Relaxed structures: TaNb3N4

Films of TaNb3N4 with (11-20) faces were cut to different thicknesses. Each has the bulk's composition, and bare surfaces. The in-plane lattice was held at the bulk's, and all atoms relaxed.

The (11-20) surface of TaNb3N4 (P-6m2), 4.5 Å film, relaxed in PBE (VASP):
24
Lattice="5.16 0 0 0 11.1641 0 0 0 15.9791" pbc="T T F"
N 2.583 1.386 6.541
N 2.582 4.181 6.496
N 2.582 6.983 6.496
N 2.583 9.778 6.541
Ta 4.013 0 6.62
Nb 1.146 2.796 6.639
Nb 1.146 8.369 6.639
Nb 4.009 5.582 6.656
Ta 1.568 0 7.99
N 5.121 1.359 7.99
Nb 3.591 2.809 7.99
N 0.032 4.159 7.99
Nb 1.573 5.582 7.99
N 0.032 7.005 7.99
Nb 3.591 8.355 7.99
N 5.121 9.805 7.99
Nb 1.146 2.796 9.34
Nb 4.009 5.582 9.323
Nb 1.146 8.369 9.34
Ta 4.013 0 9.359
N 2.583 1.386 9.438
N 2.583 9.778 9.438
N 2.582 4.181 9.483
N 2.582 6.983 9.483

The (11-20) surface of TaNb3N4 (P-6m2), 6.0 Å film, relaxed in PBE (VASP):
32
Lattice="5.16 0 0 0 11.1641 0 0 0 17.4687" pbc="T T F"
N 2.586 4.185 6.519
N 2.586 6.979 6.519
Ta 4.017 0 6.626
N 2.585 1.395 6.551
Nb 1.125 2.816 6.621
Nb 4.035 5.582 6.629
Nb 1.125 8.348 6.621
N 2.585 9.769 6.551
N 5.137 1.378 7.947
N 5.137 9.786 7.947
Ta 1.602 0 7.956
Nb 3.543 2.806 7.96
N 0.023 4.178 7.951
Nb 1.628 5.582 7.957
N 0.023 6.986 7.951
Nb 3.543 8.358 7.96
Ta 4.182 0 9.512
N 2.557 1.378 9.522
Nb 0.963 2.806 9.508
N 2.603 4.178 9.517
Nb 4.208 5.582 9.511
N 2.603 6.986 9.517
Nb 0.963 8.358 9.508
N 2.557 9.786 9.522
Ta 1.437 0 10.842
Nb 3.705 2.816 10.848
Nb 1.455 5.582 10.84
Nb 3.705 8.348 10.848
N 0.005 1.395 10.918
N 0.006 4.185 10.95
N 0.006 6.979 10.95
N 0.005 9.769 10.918

The (11-20) surface of TaNb3N4 (P-6m2), 7.4 Å film, relaxed in PBE (VASP):
40
Lattice="5.16 0 0 0 11.1641 0 0 0 18.9582" pbc="T T F"
N 2.591 1.394 6.531
N 2.582 4.187 6.507
N 2.582 6.977 6.507
N 2.591 9.77 6.531
Ta 4.029 0 6.601
Nb 1.113 2.818 6.602
Nb 4.05 5.582 6.603
Nb 1.113 8.346 6.602
Ta 1.635 0 7.961
N 5.148 1.386 7.973
Nb 3.523 2.81 7.954
N 0.012 4.187 7.972
Nb 1.647 5.582 7.954
N 0.012 6.977 7.972
Nb 3.523 8.354 7.954
N 5.148 9.778 7.973
Ta 4.253 0 9.479
N 2.56 1.373 9.479
Nb 0.888 2.797 9.479
N 2.591 4.18 9.479
Nb 4.277 5.582 9.479
N 2.591 6.984 9.479
Nb 0.888 8.367 9.479
N 2.56 9.791 9.479
Ta 1.635 0 10.997
N 5.148 1.386 10.985
Nb 3.523 2.81 11.004
N 0.012 4.187 10.986
Nb 1.647 5.582 11.004
N 0.012 6.977 10.986
Nb 3.523 8.354 11.004
N 5.148 9.778 10.985
Ta 4.029 0 12.357
N 2.591 1.394 12.428
Nb 1.113 2.818 12.357
Nb 4.05 5.582 12.355
Nb 1.113 8.346 12.357
N 2.591 9.77 12.428
N 2.582 4.187 12.451
N 2.582 6.977 12.451
